Relaxed structures from a DFT study of interstitial Si in HfO2 (P21/c)

They can include metastable forms and reference structures, such as a clean host or a free molecule. Learned potentials proposed many of the starting structures, and made any amorphous part.

A periodic cell (Hf24O48Si, charge +2), relaxed in HSE06:
73
Lattice="5.9776 -5.1817 -5.2301 5.9776 5.1817 -5.2301 3.3847 0 10.4407" pbc="T T T"
O 8.523 0.891 -7.031
Hf 10.247 -0.168 -6.801
Hf 7.298 -2.78 -6.319
Hf 7.304 2.379 -6.34
O 9.051 -1.699 -6.029
O 6.225 -1.251 -5.154
O 11.364 -1.224 -5.152
O 10.827 1.287 -5.219
O 6.188 3.872 -5.15
O 8.003 1.728 -4.416
O 7.978 -3.388 -4.288
Hf 9.87 -2.38 -4.233
Hf 9.64 2.812 -4.041
Hf 6.785 0.28 -3.752
Hf 11.977 0.151 -3.616
O 8.475 -0.998 -3.34
O 5.366 -3.847 -2.868
O 10.376 1.337 -2.683
O 5.277 1.355 -2.737
O 5.747 -1.231 -2.643
O 10.875 -1.314 -2.549
O 5.802 3.835 -2.526
Hf 7.312 -2.535 -2.353
O 7.629 -4.433 -1.818
O 7.593 0.832 -1.81
O 12.671 0.805 -1.751
O 2.491 0.869 -1.766
Hf 4.173 -0.237 -1.552
Hf 14.435 -0.215 -1.54
Hf 9.376 -0.134 -1.494
Hf 6.464 2.364 -1.1
O 8.35 -1.776 -0.831
O 3.05 -1.728 -0.766
O 8.2 3.391 -0.842
Si 6.096 -2.764 -0.245
O 4.864 1.217 -0.11
O 9.966 1.27 -0.08
O 10.527 -1.228 0.119
O 5.329 -1.32 0.239
O 12.271 1.743 0.792
O 7.132 1.777 0.833
O 7.056 -3.301 1.01
Hf 8.966 -2.353 1.112
Hf 8.898 2.8 1.088
Hf 0.833 0.079 1.463
Hf 11.138 0.228 1.529
Hf 6.016 0.238 1.578
O 7.767 -0.805 1.747
O 2.605 -0.84 1.796
O 12.867 -0.844 1.799
O 7.753 4.376 1.758
O 9.543 -3.829 2.491
O 9.566 1.335 2.505
O 4.415 1.373 2.507
O 10.055 -1.335 2.705
O 10.025 3.848 2.719
O 4.906 -1.326 2.757
O 6.722 0.851 3.438
Hf 3.366 -0.228 3.729
Hf 8.467 -0.204 3.671
Hf 5.56 -2.79 4.141
Hf 5.55 2.383 4.147
O 7.304 -1.748 4.358
O 7.28 3.433 4.381
O 9.157 -3.949 5.048
O 3.977 1.258 5.133
O 9.094 1.256 5.085
O 4.489 -1.26 5.357
O 6.276 1.728 6.033
Hf 7.986 -2.378 6.248
Hf 7.981 2.789 6.285
Hf 5.11 0.206 6.756
O 6.814 -0.883 7.03

A periodic cell (Hf24O48Si, charge +1, net moment 1 μB), relaxed in HSE06:
73
Lattice="5.9776 -5.1817 -5.2301 5.9776 5.1817 -5.2301 3.3847 0 10.4407" pbc="T T T"
O 8.398 0.776 -7.003
Hf 10.13 -0.223 -6.717
Hf 7.251 -2.758 -6.344
Hf 7.302 2.357 -6.32
O 9.011 -1.747 -6.001
O 10.862 1.252 -5.327
O 6.239 -1.278 -5.137
O 11.37 -1.21 -5.12
O 6.124 3.862 -5.091
O 8.141 -3.523 -4.376
O 8.052 1.755 -4.402
Hf 9.842 2.723 -4.209
Hf 9.883 -2.294 -4.136
Hf 6.9 0.202 -3.729
Hf 12.042 0.228 -3.702
Hf 6.569 -5.025 -3.612
O 8.638 -0.858 -3.449
O 5.345 1.318 -2.754
O 5.173 -3.813 -2.682
O 10.447 1.329 -2.747
O 5.859 -1.362 -2.554
O 10.941 -1.33 -2.514
O 5.724 3.825 -2.472
O 7.556 -4.353 -1.841
O 7.638 0.848 -1.825
O 2.529 0.935 -1.808
O 12.743 0.877 -1.804
Hf 4.318 -0.202 -1.557
Hf 9.353 -0.214 -1.539
Hf 14.441 -0.231 -1.522
Hf 6.462 -2.797 -1.106
Hf 6.514 2.378 -1.115
O 3.125 -1.912 -0.927
O 8.202 -1.751 -0.849
O 8.206 3.479 -0.834
O 9.995 1.264 -0.143
O 5.016 1.361 -0.148
O 5.452 -1.278 0.068
O 10.479 -1.255 0.095
Si 2.748 0.14 0.325
O 7.201 -3.454 0.787
O 7.242 1.731 0.795
O 12.273 1.749 0.8
Hf 8.909 -2.372 1.063
Hf 8.934 2.808 1.077
Hf 6.03 0.222 1.482
Hf 11.127 0.215 1.496
O 2.535 -0.829 1.745
O 7.733 -0.866 1.776
O 12.852 -0.861 1.786
O 7.767 4.321 1.806
O 9.553 -3.842 2.506
O 4.422 1.335 2.457
O 9.555 1.343 2.476
O 4.861 -1.326 2.675
O 10.031 -1.34 2.695
O 10.063 3.858 2.743
O 6.731 0.858 3.385
Hf 3.36 -0.178 3.711
Hf 8.459 -0.203 3.667
Hf 5.572 -2.79 4.12
Hf 5.572 2.368 4.119
O 7.293 -1.71 4.4
O 7.269 3.438 4.394
O 9.107 -3.915 5.14
O 9.116 1.221 5.097
O 3.986 1.251 5.1
O 4.517 -1.239 5.326
O 6.281 1.707 6.003
Hf 8.006 -2.342 6.296
Hf 7.988 2.747 6.296
Hf 5.134 0.205 6.761
O 6.879 -0.829 7.021

A periodic cell (Hf24O48Si), relaxed in HSE06:
73
Lattice="5.9776 -5.1817 -5.2301 5.9776 5.1817 -5.2301 3.3847 0 10.4407" pbc="T T T"
O 8.603 1.018 -7.131
Hf 10.312 -0.204 -6.783
Hf 7.32 -2.827 -6.301
Hf 7.266 2.376 -6.313
O 9.153 -1.958 -6.178
O 11.021 1.336 -5.376
O 11.447 -1.289 -5.155
O 6.046 -1.391 -5.07
O 6.249 3.883 -5.128
Si 8.58 0.102 -5.016
O 8.06 -3.426 -4.396
O 8.155 1.708 -4.348
Hf 9.849 -2.433 -4.202
Hf 6.603 0.117 -3.651
Hf 12.017 0.209 -3.746
O 8.542 -0.858 -3.46
O 5.375 -3.882 -2.757
O 10.422 1.324 -2.761
O 5.179 1.356 -2.67
O 5.887 3.804 -2.552
O 5.721 -1.384 -2.461
O 10.875 -1.331 -2.545
O 12.731 0.846 -1.851
O 7.653 -4.345 -1.818
O 2.421 0.756 -1.758
O 7.559 0.805 -1.828
Hf 14.451 -0.227 -1.552
Hf 4.175 -0.232 -1.481
Hf 9.335 -0.196 -1.533
Hf 6.523 -2.813 -1.114
Hf 6.464 2.359 -1.11
O 3.042 -1.746 -0.766
O 8.219 -1.722 -0.821
O 8.211 3.412 -0.847
O 4.897 1.234 -0.081
O 9.958 1.235 -0.126
O 10.504 -1.257 0.101
O 5.409 -1.227 0.114
O 12.263 1.664 0.727
O 7.259 -3.463 0.804
O 7.21 1.712 0.797
Hf 8.943 -2.383 1.088
Hf 3.899 -2.328 1.089
Hf 8.919 2.787 1.071
Hf 0.938 0.186 1.499
Hf 6.064 0.214 1.536
Hf 11.127 0.193 1.534
O 7.778 -0.873 1.818
O 2.686 -0.848 1.781
O 12.867 -0.846 1.795
O 7.75 4.302 1.775
O 9.565 -3.849 2.486
O 4.479 1.333 2.491
O 9.57 1.312 2.524
O 4.964 -1.339 2.718
O 10.037 3.811 2.713
O 10.081 -1.334 2.758
O 6.772 0.862 3.434
Hf 8.477 -0.251 3.734
Hf 3.384 -0.229 3.696
Hf 5.572 -2.835 4.108
Hf 5.582 2.378 4.13
O 7.244 -1.749 4.393
O 7.297 3.462 4.411
O 9.128 -3.992 5.101
O 4.025 1.246 5.095
O 9.045 1.268 5.15
O 4.505 -1.273 5.336
O 6.291 1.737 6.049
Hf 7.966 -2.465 6.32
Hf 8.024 2.813 6.319
Hf 5.152 0.199 6.742
O 6.866 -0.883 7.027

A periodic cell (Hf24O48Si, charge +4), relaxed in DD-RSH-CAM:
73
Lattice="5.9776 -5.1817 -5.2301 5.9776 5.1817 -5.2301 3.3847 0 10.4407" pbc="T T T"
O 8.397 0.841 -7.018
Hf 10.098 -0.239 -6.786
Hf 7.234 -2.698 -6.315
Hf 7.263 2.392 -6.335
O 9.017 -1.775 -5.994
O 11.399 -1.217 -5.177
O 10.666 1.192 -5.206
O 6.188 -1.206 -5.147
O 6.163 3.932 -5.129
O 7.977 1.741 -4.397
Hf 10.019 -2.369 -4.27
O 7.94 -3.203 -4.142
Hf 9.627 2.85 -4.061
Hf 6.792 0.293 -3.761
Hf 11.979 0.203 -3.622
O 8.552 -1.04 -3.36
Si 7.763 -2.354 -2.683
O 5.294 1.26 -2.719
O 10.384 1.365 -2.678
O 5.175 -3.917 -2.643
O 6.205 -1.673 -2.638
O 10.896 -1.288 -2.537
O 5.754 3.835 -2.538
O 7.595 -3.93 -1.953
O 7.634 0.859 -1.866
O 12.73 0.918 -1.813
O 2.414 0.872 -1.675
Hf 14.428 -0.205 -1.535
Hf 4.063 -0.134 -1.468
Hf 9.39 -0.099 -1.496
O 8.158 -1.82 -1.093
Hf 6.505 2.382 -1.134
Hf 6.084 -2.887 -0.822
O 3.021 -1.734 -0.757
O 8.144 3.553 -0.83
O 4.889 1.277 -0.125
O 9.972 1.306 -0.099
O 5.285 -1.25 0.102
O 10.362 -1.234 0.084
O 7.148 -3.486 0.758
O 7.169 1.748 0.758
O 12.267 1.732 0.793
Hf 8.904 -2.418 1.073
Hf 8.882 2.836 1.086
Hf 0.74 0.146 1.532
Hf 6.035 0.226 1.529
Hf 11.075 0.227 1.52
O 7.7 -0.895 1.733
O 12.763 -0.904 1.816
O 2.522 -0.76 1.834
O 7.71 4.32 1.844
O 9.559 -3.829 2.479
O 4.42 1.396 2.481
O 9.513 1.353 2.484
O 4.846 -1.279 2.727
O 9.984 -1.332 2.699
O 10.031 3.867 2.714
O 6.719 0.884 3.378
Hf 3.367 -0.158 3.7
Hf 8.437 -0.183 3.668
Hf 5.558 -2.755 4.148
Hf 5.563 2.396 4.135
O 7.273 -1.695 4.433
O 7.244 3.489 4.44
O 9.163 -3.902 5.144
O 3.979 1.278 5.104
O 9.082 1.284 5.093
O 4.482 -1.214 5.341
O 6.279 1.698 6.023
Hf 7.984 -2.415 6.263
Hf 7.97 2.792 6.285
Hf 5.127 0.201 6.759
O 6.974 -0.856 7.123

A periodic cell (Hf24O48Si, charge +3, net moment 1 μB), relaxed in DD-RSH-CAM:
73
Lattice="5.9776 -5.1817 -5.2301 5.9776 5.1817 -5.2301 3.3847 0 10.4407" pbc="T T T"
O 8.396 0.839 -7.004
Hf 10.098 -0.249 -6.756
Hf 7.237 -2.707 -6.309
Hf 7.262 2.392 -6.329
O 9.018 -1.791 -6.01
O 6.174 -1.198 -5.157
O 10.673 1.209 -5.221
O 11.371 -1.222 -5.146
O 6.159 3.942 -5.125
O 7.962 1.772 -4.392
O 7.874 -3.212 -4.223
Hf 9.932 -2.412 -4.186
Hf 9.636 2.844 -4.074
Hf 6.723 -5.011 -3.699
Hf 6.791 0.297 -3.749
Hf 11.957 0.189 -3.643
O 8.504 -0.894 -3.42
Si 7.9 -2.348 -2.686
O 6.26 -1.691 -2.657
O 5.272 1.276 -2.703
O 10.378 1.352 -2.689
O 5.176 -3.915 -2.643
O 10.89 -1.295 -2.515
O 5.754 3.845 -2.526
O 7.617 -3.946 -1.959
O 7.616 0.894 -1.844
O 12.723 0.913 -1.82
O 2.406 0.859 -1.686
Hf 14.416 -0.208 -1.541
Hf 4.068 -0.125 -1.456
Hf 9.367 -0.093 -1.509
Hf 6.472 2.398 -1.108
O 8.109 -1.773 -1.042
Hf 6.12 -2.878 -0.86
O 3.014 -1.727 -0.763
O 8.133 3.563 -0.819
O 4.886 1.267 -0.107
O 9.974 1.306 -0.108
O 5.287 -1.256 0.092
O 10.362 -1.228 0.086
O 7.152 -3.505 0.747
O 7.184 1.737 0.763
O 12.27 1.735 0.803
Hf 8.899 -2.413 1.061
Hf 8.883 2.839 1.081
Hf 6.046 0.217 1.522
Hf 11.082 0.225 1.524
O 7.704 -0.918 1.761
O 12.77 -0.898 1.821
O 2.53 -0.757 1.824
O 7.698 4.307 1.844
O 9.557 -3.834 2.467
O 4.512 1.296 2.483
O 9.522 1.353 2.48
O 4.851 -1.318 2.726
O 9.996 -1.334 2.695
O 10.028 3.867 2.712
O 6.76 0.891 3.385
Hf 3.374 -0.166 3.686
Hf 8.447 -0.19 3.672
Hf 5.567 -2.767 4.147
Hf 5.563 2.384 4.122
O 7.267 -1.694 4.441
O 7.239 3.492 4.445
O 9.119 -3.908 5.128
O 3.981 1.28 5.09
O 9.078 1.293 5.095
O 4.485 -1.212 5.34
O 6.278 1.7 6.026
Hf 8.004 -2.414 6.27
Hf 7.972 2.8 6.291
Hf 5.133 0.202 6.758
O 6.988 -0.853 7.126

A periodic cell (Hf24O48Si, charge +2), relaxed in DD-RSH-CAM:
73
Lattice="5.9776 -5.1817 -5.2301 5.9776 5.1817 -5.2301 3.3847 0 10.4407" pbc="T T T"
O 8.532 0.903 -7.045
Hf 10.245 -0.168 -6.802
Hf 7.301 -2.777 -6.32
Hf 7.309 2.383 -6.341
O 9.045 -1.692 -6.017
O 6.217 -1.253 -5.155
O 10.832 1.29 -5.21
O 11.355 -1.228 -5.147
O 6.182 3.872 -5.147
O 8.011 1.717 -4.433
O 7.974 -3.38 -4.282
Hf 9.865 -2.384 -4.233
Hf 9.634 2.808 -4.037
Hf 6.788 0.283 -3.757
Hf 11.976 0.148 -3.609
O 8.465 -1.009 -3.327
O 5.376 -3.849 -2.882
O 5.747 -1.226 -2.654
O 10.382 1.336 -2.68
O 5.288 1.356 -2.743
O 10.866 -1.311 -2.547
O 5.796 3.841 -2.523
Hf 7.298 -2.532 -2.342
O 7.644 -4.423 -1.835
O 7.602 0.848 -1.828
O 12.679 0.816 -1.763
O 2.501 0.878 -1.776
Hf 4.174 -0.238 -1.557
Hf 14.434 -0.213 -1.541
Hf 9.372 -0.132 -1.496
Hf 6.468 2.366 -1.101
O 8.345 -1.768 -0.833
O 3.045 -1.715 -0.752
O 8.192 3.403 -0.827
Si 6.085 -2.767 -0.227
O 4.871 1.217 -0.113
O 9.974 1.27 -0.084
O 10.519 -1.23 0.122
O 5.324 -1.335 0.254
O 12.279 1.731 0.779
O 7.14 1.762 0.818
O 7.049 -3.305 1.002
Hf 8.96 -2.353 1.105
Hf 8.896 2.797 1.087
Hf 0.839 0.077 1.463
Hf 11.143 0.226 1.529
Hf 6.019 0.236 1.579
O 2.596 -0.859 1.813
O 12.86 -0.857 1.814
O 7.76 -0.817 1.76
O 7.743 4.361 1.773
O 9.553 -3.83 2.483
O 9.577 1.334 2.501
O 4.426 1.372 2.504
O 10.045 -1.335 2.705
O 10.017 3.85 2.721
O 4.897 -1.326 2.764
O 6.732 0.864 3.423
Hf 3.366 -0.23 3.729
Hf 8.466 -0.202 3.669
Hf 5.563 -2.789 4.144
Hf 5.554 2.385 4.149
O 7.295 -1.734 4.372
O 7.273 3.446 4.396
O 9.168 -3.949 5.04
O 3.987 1.259 5.128
O 9.105 1.259 5.081
O 4.481 -1.261 5.362
O 6.285 1.717 6.02
Hf 7.984 -2.379 6.244
Hf 7.98 2.789 6.284
Hf 5.114 0.205 6.756
O 6.808 -0.896 7.042

A periodic cell (Hf24O48Si, charge +1, net moment 1 μB), relaxed in DD-RSH-CAM:
73
Lattice="5.9776 -5.1817 -5.2301 5.9776 5.1817 -5.2301 3.3847 0 10.4407" pbc="T T T"
O 8.406 0.788 -7.017
Hf 10.125 -0.22 -6.716
Hf 7.254 -2.756 -6.344
Hf 7.304 2.357 -6.319
O 9.003 -1.734 -5.986
O 10.869 1.256 -5.33
O 6.231 -1.281 -5.135
O 11.358 -1.209 -5.115
O 6.111 3.86 -5.085
O 8.151 -3.532 -4.385
O 8.059 1.741 -4.415
Hf 9.841 2.719 -4.211
Hf 9.88 -2.292 -4.134
Hf 6.904 0.199 -3.729
Hf 12.046 0.227 -3.701
Hf 6.569 -5.031 -3.609
O 8.631 -0.869 -3.434
O 5.352 1.316 -2.758
O 10.458 1.327 -2.751
O 5.182 -3.818 -2.685
O 5.849 -1.359 -2.552
O 10.931 -1.328 -2.511
O 5.718 3.829 -2.468
O 7.56 -4.342 -1.854
O 2.533 0.942 -1.815
O 7.644 0.86 -1.839
O 12.752 0.888 -1.818
Hf 4.316 -0.199 -1.56
Hf 9.349 -0.211 -1.538
Hf 14.438 -0.23 -1.521
Hf 6.465 -2.794 -1.105
Hf 6.516 2.38 -1.114
O 3.117 -1.902 -0.911
O 8.193 -1.738 -0.834
O 8.198 3.492 -0.826
O 5.026 1.363 -0.151
O 10.005 1.265 -0.147
O 5.445 -1.282 0.068
O 10.469 -1.257 0.099
Si 2.752 0.146 0.328
O 7.208 -3.466 0.773
O 7.252 1.719 0.78
O 12.281 1.737 0.787
Hf 8.905 -2.375 1.063
Hf 8.93 2.807 1.075
Hf 6.033 0.22 1.48
Hf 11.129 0.212 1.496
O 2.54 -0.82 1.736
O 7.724 -0.877 1.789
O 12.843 -0.875 1.801
O 7.759 4.309 1.819
O 9.563 -3.842 2.504
O 4.433 1.335 2.453
O 9.563 1.341 2.47
O 4.852 -1.326 2.678
O 10.022 -1.339 2.701
O 10.053 3.859 2.747
O 6.738 0.869 3.371
Hf 3.357 -0.175 3.707
Hf 8.455 -0.202 3.667
Hf 5.575 -2.789 4.121
Hf 5.575 2.37 4.12
O 7.285 -1.698 4.414
O 7.259 3.449 4.408
O 9.118 -3.915 5.141
O 9.125 1.221 5.093
O 3.995 1.253 5.094
O 4.507 -1.241 5.33
O 6.288 1.692 5.99
Hf 8.004 -2.346 6.295
Hf 7.984 2.744 6.295
Hf 5.138 0.203 6.764
O 6.873 -0.841 7.034

A periodic cell (Hf24O48Si), relaxed in DD-RSH-CAM:
73
Lattice="5.9776 -5.1817 -5.2301 5.9776 5.1817 -5.2301 3.3847 0 10.4407" pbc="T T T"
O 8.603 1.022 -7.134
Hf 10.311 -0.201 -6.787
Hf 7.321 -2.827 -6.3
Hf 7.269 2.381 -6.315
O 9.147 -1.95 -6.161
O 11.03 1.338 -5.379
O 11.441 -1.293 -5.153
O 6.034 -1.392 -5.065
O 6.24 3.881 -5.126
Si 8.582 0.105 -5.012
O 8.067 -3.438 -4.408
O 8.165 1.698 -4.361
Hf 9.848 -2.438 -4.203
Hf 12.02 0.207 -3.747
Hf 6.605 0.11 -3.647
O 8.545 -0.855 -3.464
O 5.382 -3.884 -2.76
O 10.433 1.325 -2.764
O 5.188 1.351 -2.674
O 5.713 -1.381 -2.457
O 10.866 -1.331 -2.542
O 5.877 3.805 -2.55
O 12.738 0.857 -1.865
O 7.659 -4.334 -1.831
O 2.428 0.768 -1.773
O 7.564 0.816 -1.84
Hf 14.446 -0.225 -1.553
Hf 4.17 -0.229 -1.481
Hf 9.332 -0.193 -1.536
Hf 6.525 -2.811 -1.113
Hf 6.466 2.362 -1.108
O 3.035 -1.734 -0.754
O 8.211 -1.709 -0.812
O 8.203 3.423 -0.833
O 4.906 1.236 -0.084
O 9.967 1.237 -0.131
O 10.494 -1.259 0.105
O 5.397 -1.227 0.119
O 12.271 1.651 0.716
O 7.268 -3.474 0.789
O 7.217 1.7 0.784
Hf 8.94 -2.385 1.086
Hf 3.897 -2.327 1.091
Hf 8.915 2.785 1.07
Hf 0.941 0.184 1.5
Hf 6.068 0.212 1.537
Hf 11.132 0.191 1.537
O 2.679 -0.859 1.795
O 7.771 -0.884 1.831
O 12.861 -0.858 1.808
O 7.742 4.291 1.788
O 9.573 -3.851 2.48
O 4.489 1.33 2.488
O 9.58 1.311 2.521
O 4.954 -1.337 2.722
O 10.027 3.813 2.717
O 10.07 -1.335 2.76
O 6.78 0.872 3.421
Hf 3.38 -0.226 3.696
Hf 8.474 -0.249 3.735
Hf 5.576 -2.833 4.11
Hf 5.586 2.38 4.131
O 7.234 -1.738 4.407
O 7.29 3.473 4.423
O 9.138 -3.992 5.096
O 4.035 1.248 5.09
O 9.056 1.27 5.151
O 4.494 -1.275 5.341
O 6.3 1.726 6.035
Hf 7.962 -2.467 6.319
Hf 8.022 2.809 6.317
Hf 5.155 0.197 6.742
O 6.858 -0.895 7.041

A periodic cell (Hf24O48Si, charge +3, atomic moments summing to 0.7 μB), relaxed in r2SCAN:
73
Lattice="5.9776 -5.1817 -5.2301 5.9776 5.1817 -5.2301 3.3847 0 10.4407" pbc="T T T"
O 8.525 0.89 -7.062
Hf 10.211 -0.207 -6.757
Hf 7.323 -2.783 -6.304
Hf 7.333 2.38 -6.321
O 9.025 -1.713 -6.034
O 10.852 1.29 -5.347
O 11.275 -1.286 -5.116
O 6.262 -1.236 -5.114
O 6.227 3.941 -5.102
O 8.065 1.729 -4.46
O 8.062 -3.494 -4.383
Hf 9.73 -2.369 -4.152
Hf 9.793 2.782 -4.219
Hf 11.803 0.184 -3.659
Hf 6.887 0.251 -3.713
O 8.595 -0.841 -3.413
O 5.391 -3.816 -2.722
O 5.297 1.381 -2.738
O 10.365 1.376 -2.712
O 5.807 -1.281 -2.527
O 10.894 -1.33 -2.52
O 5.824 3.87 -2.493
O 12.727 0.79 -1.832
O 2.519 0.886 -1.828
O 7.633 0.961 -1.798
O 7.651 -4.354 -1.612
Hf 4.229 -0.176 -1.546
Hf 9.304 -0.197 -1.527
Hf 14.515 -0.122 -1.55
Hf 6.401 -2.681 -1.131
Hf 6.42 2.421 -1.087
O 3.061 -1.692 -0.83
O 8.164 -1.708 -0.808
O 8.161 3.792 -0.691
O 4.932 1.275 -0.124
O 10.008 1.25 -0.104
Si 7.873 -4.94 0.05
O 10.505 -1.31 0.072
O 5.402 -1.236 0.057
O 7.246 -3.46 0.806
O 12.357 1.706 0.776
O 7.255 1.839 0.795
Hf 8.982 -2.295 1.115
Hf 9.051 2.761 1.069
Hf 6.133 0.257 1.445
Hf 0.893 0.184 1.537
Hf 11.183 0.211 1.516
O 7.89 4.546 1.605
O 7.818 -0.808 1.746
O 2.65 -0.902 1.835
O 12.885 -0.881 1.768
O 9.586 -3.788 2.528
O 4.498 1.335 2.505
O 9.602 1.349 2.496
O 5.108 -1.387 2.594
O 10.09 -1.301 2.712
O 10.05 3.863 2.684
O 6.771 0.845 3.381
Hf 3.677 -0.289 3.459
Hf 8.514 -0.201 3.698
Hf 5.672 -2.844 4.127
Hf 5.725 2.458 4.062
O 7.396 3.435 4.275
O 7.384 -1.765 4.358
O 9.15 -3.926 5.117
O 9.121 1.272 5.099
O 4.634 -1.323 5.245
O 3.556 0.915 5.251
O 6.194 1.749 5.934
Hf 8.076 -2.36 6.284
Hf 8.055 2.796 6.282
Hf 5.175 0.179 6.766
O 6.896 -0.844 6.992
